YSc2InN4 (P4mm)

The starting structure is that of ScN (Fm-3m), with 1/4 of the Sc replaced by In and 1/4 of the Sc replaced by Y in one ordered arrangement.

How was it computed?
The geometry is from PBE (ABINIT, 46 Ha cutoff) under symmetry constraints. Single-point runs followed with G0W0@PBE (VASP) and mBJ (VASP). Values from the machine-learned potential MACE-MPA-0 follow a separate relaxation.

Computing times, on virtual CPUs of a shared server
Method | k-points | One run
PBE (ABINIT) | 8×8×3 | 2.9 min on 16 CPUs
mBJ (VASP) | 8×8×3 | not given
HSE06 (VASP) | 5×5×2 | not given
G0W0@PBE (VASP) | 4×4×1 | not given
MACE-MPA-0 | n/a | under 1 s on 1 CPU
One run is the wall time to compute the 8-atom cell from scratch, at fixed geometry with those k-points, plus any analysis of its bands, orbitals and charges, which differs between methods.

The G0W0@PBE gap is rough, as its k-mesh is coarse.

Where are the atoms?
Tetragonal, P4mm (No. 99), with a = 3.302 Å, c = 9.393 Å
N 1a (0, 0, 0.758), 1b (1/2, 1/2, 0.509), 1a (0, 0, 0.231), 1b (1/2, 1/2, 0.988)
Sc 1a (0, 0, 0.994), 1b (1/2, 1/2, 0.759)
Y 1b (1/2, 1/2, 0.249)
In 1a (0, 0, 0.513)

Y has 6 N at 2.34 to 2.45 Å; Sc has 6 N at 2.16 to 2.35 Å; In has 6 N at 2.30 to 2.65 Å.

What does the calculation predict?
Band gap (eV): PBE gives 0.45, G0W0@PBE gives 1.20, mBJ gives 1.40
Formation energy (eV/atom): PBE gives −1.268, MACE-MPA-0 gives −1.293
Volume per atom (Å³): PBE gives 12.80, MACE-MPA-0 gives 12.82
Bulk modulus (GPa): MACE-MPA-0 gives 169
Harmonic-mean electron mass (m_e): PBE gives 0.275, mBJ gives 0.418
Harmonic-mean hole mass (m_e): PBE gives 0.39, mBJ gives 0.48
Shear modulus (GPa): MACE-MPA-0 gives 116
Highest TO phonon at Γ (cm⁻¹): MACE-MPA-0 gives 592

In PBE the gap is direct; the valence edge is mainly N p; the conduction edge is mainly Sc d and Y d.

What is known of its stability?
At 0 K, PBE in the program VASP finds no imaginary vibration at the zone centre.